Relaxed structures: La2AgGe3Si3

In La2AgGe3Si3, every Ag atom was replaced by Mg, Zn or Au. Each began in the structure of La2AgGe3Si3, and the atoms and the lattice relaxed within its symmetry.

La2MgGe3Si3 (Amm2), held on the lattice of La2AgGe3Si3, relaxed in PBEsol (VASP):
{"group": "Amm2", "cell": {"a": 4.168, "b": 4.035, "c": 22.441}, "sites": [["Ge", "2a", 0, 0, 0.7086], ["Ge", "2b", 0.5, 0, 0.0987], ["Ge", "2b", 0.5, 0, 0.2075], ["La", "2a", 0, 0, 0.3371], ["La", "2a", 0, 0, 0.9982], ["Mg", "2b", 0.5, 0, 0.7782], ["Si", "2a", 0, 0, 0.6013], ["Si", "2b", 0.5, 0, 0.4485], ["Si", "2b", 0.5, 0, 0.891]]}
